Relaxed structures: ZnO

In ZnO, one Zn atom in 16 was replaced by Al, Ga or In. All runs used one cell of 32 atoms, in which the atoms and the lattice relaxed.

Al substituting for Zn in ZnO (F-43m), 1 in 16, relaxed in PBEsol (VASP):
{"group": "I-43m", "cell": {"a": 9.112}, "sites": [["Al", "2a", 0, 0, 0], ["O", "8c", 0.1141, 0.1141, 0.8859], ["O", "24g", 0.1253, 0.3742, 0.6258], ["Zn", "6b", 0, 0, 0.5], ["Zn", "24g", 0.0003, 0.2501, 0.2501]]}

Ga substituting for Zn in ZnO (F-43m), 1 in 16, relaxed in PBEsol (VASP):
{"group": "I-43m", "cell": {"a": 9.136}, "sites": [["Ga", "2a", 0, 0, 0], ["O", "8c", 0.119, 0.119, 0.881], ["O", "24g", 0.1253, 0.3747, 0.6253], ["Zn", "6b", 0, 0, 0.5], ["Zn", "24g", 0.0011, 0.2512, 0.2512]]}

In substituting for Zn in ZnO (F-43m), 1 in 16, relaxed in PBEsol (VASP):
{"group": "I-43m", "cell": {"a": 9.194}, "sites": [["In", "2a", 0, 0, 0], ["O", "8c", 0.1312, 0.1312, 0.8688], ["O", "24g", 0.1238, 0.1238, 0.374], ["Zn", "6b", 0, 0, 0.5], ["Zn", "24g", 0.0014, 0.2541, 0.2541]]}
